Relaxed structures: HfMoSi4

Films of HfMoSi4 with (110) faces were cut to different thicknesses. Each has the bulk's composition, and bare surfaces. The in-plane lattice was held at the bulk's, and all atoms relaxed.

HfMoSi4 (P4/mmm), relaxed in TM (VASP):
{"group": "P4/mmm", "cell": {"a": 3.201, "c": 8.417}, "sites": [["Hf", "1d", 0.5, 0.5, 0.5], ["Mo", "1a", 0, 0, 0], ["Si", "2g", 0, 0, 0.307], ["Si", "2h", 0.5, 0.5, 0.1572]]}

The (110) surface of HfMoSi4 (P4/mmm), 4.5 Å film, relaxed in r2SCAN (VASP):
12
Lattice="8.4328 0 0 0 4.5552 0 0 0 15.2701" pbc="T T F"
Si 1.266 0 6.515
Si 7.167 0 6.515
Si 2.51 2.278 6.531
Si 5.922 2.278 6.531
Hf 4.216 0 6.61
Mo 0 2.278 6.569
Mo 0 0 8.701
Si 2.51 0 8.739
Si 5.922 0 8.739
Hf 4.216 2.278 8.66
Si 1.266 2.278 8.755
Si 7.167 2.278 8.755

The (110) surface of HfMoSi4 (P4/mmm), 4.5 Å film, relaxed in PBEsol (Quantum ESPRESSO):
12
Lattice="8.4216 0 0 0 4.5384 0 0 0 15.2701" pbc="T T F"
Si 1.266 0 6.515
Si 7.156 0 6.515
Si 2.515 2.269 6.527
Si 5.906 2.269 6.527
Hf 4.211 0 6.608
Mo 0 2.269 6.578
Mo 0 0 8.693
Si 2.515 0 8.743
Si 5.906 0 8.743
Hf 4.211 2.269 8.662
Si 1.266 2.269 8.756
Si 7.156 2.269 8.756

The (110) surface of HfMoSi4 (P4/mmm), 4.5 Å film, relaxed in TM (VASP):
12
Lattice="8.4171 0 0 0 4.5275 0 0 0 15.2701" pbc="T T F"
Si 1.277 0 6.526
Si 7.14 0 6.526
Si 2.522 2.264 6.533
Si 5.895 2.264 6.533
Hf 4.209 0 6.601
Mo 0 2.264 6.573
Mo 0 0 8.697
Si 2.522 0 8.737
Si 5.895 0 8.737
Si 1.277 2.264 8.744
Hf 4.209 2.264 8.669
Si 7.14 2.264 8.744

The (110) surface of HfMoSi4 (P4/mmm), 6.8 Å film, relaxed in r2SCAN (VASP):
18
Lattice="8.4328 0 0 0 4.5552 0 0 0 17.5402" pbc="T T F"
Si 1.272 0 6.506
Hf 4.216 0 6.45
Si 7.161 0 6.506
Si 2.524 2.278 6.473
Si 5.909 2.278 6.473
Mo 0 2.278 6.643
Mo 0 0 8.77
Si 2.649 0 8.77
Si 5.783 0 8.77
Si 1.323 2.278 8.77
Hf 4.216 2.278 8.77
Si 7.109 2.278 8.77
Mo 0 2.278 10.897
Si 1.272 0 11.034
Si 7.161 0 11.034
Hf 4.216 0 11.09
Si 2.524 2.278 11.067
Si 5.909 2.278 11.067

The (110) surface of HfMoSi4 (P4/mmm), 6.8 Å film, relaxed in PBEsol (Quantum ESPRESSO):
18
Lattice="8.4216 0 0 0 4.5384 0 0 0 17.5402" pbc="T T F"
Hf 4.211 0 6.446
Si 1.276 0 6.517
Si 7.146 0 6.517
Si 2.533 2.269 6.488
Si 5.889 2.269 6.488
Mo 0 2.269 6.651
Mo 0 0 8.77
Si 2.658 0 8.77
Si 5.764 0 8.77
Si 1.323 2.269 8.77
Hf 4.211 2.269 8.77
Si 7.098 2.269 8.77
Mo 0 2.269 10.889
Si 1.276 0 11.023
Si 7.146 0 11.023
Hf 4.211 0 11.094
Si 2.533 2.269 11.052
Si 5.889 2.269 11.052

The (110) surface of HfMoSi4 (P4/mmm), 6.8 Å film, relaxed in TM (VASP):
18
Lattice="8.4171 0 0 0 4.5275 0 0 0 17.5402" pbc="T T F"
Si 1.286 0 6.524
Hf 4.209 0 6.462
Si 7.131 0 6.524
Si 2.533 2.264 6.498
Si 5.884 2.264 6.498
Mo 0 2.264 6.648
Mo 0 0 8.77
Si 2.648 0 8.77
Si 5.77 0 8.77
Si 1.331 2.264 8.77
Hf 4.209 2.264 8.77
Si 7.086 2.264 8.77
Mo 0 2.264 10.893
Si 1.286 0 11.016
Si 7.131 0 11.016
Si 2.533 2.264 11.042
Si 5.884 2.264 11.042
Hf 4.209 0 11.078

The (110) surface of HfMoSi4 (P4/mmm), 9.1 Å film, relaxed in TM (VASP):
24
Lattice="8.4171 0 0 0 4.5275 0 0 0 19.8103" pbc="T T F"
Hf 4.209 0 6.447
Si 2.503 2.264 6.446
Si 5.915 2.264 6.446
Si 1.28 0 6.531
Si 7.137 0 6.531
Mo 0 2.264 6.656
Hf 4.209 2.264 8.701
Mo 0 0 8.803
Si 2.634 0 8.751
Si 5.783 0 8.751
Si 1.342 2.264 8.766
Si 7.075 2.264 8.766
Si 1.342 0 11.044
Si 7.075 0 11.044
Mo 0 2.264 11.008
Hf 4.209 0 11.11
Si 2.634 2.264 11.06
Si 5.783 2.264 11.06
Mo 0 0 13.155
Si 1.28 2.264 13.279
Si 7.137 2.264 13.279
Si 2.503 0 13.365
Si 5.915 0 13.365
Hf 4.209 2.264 13.363
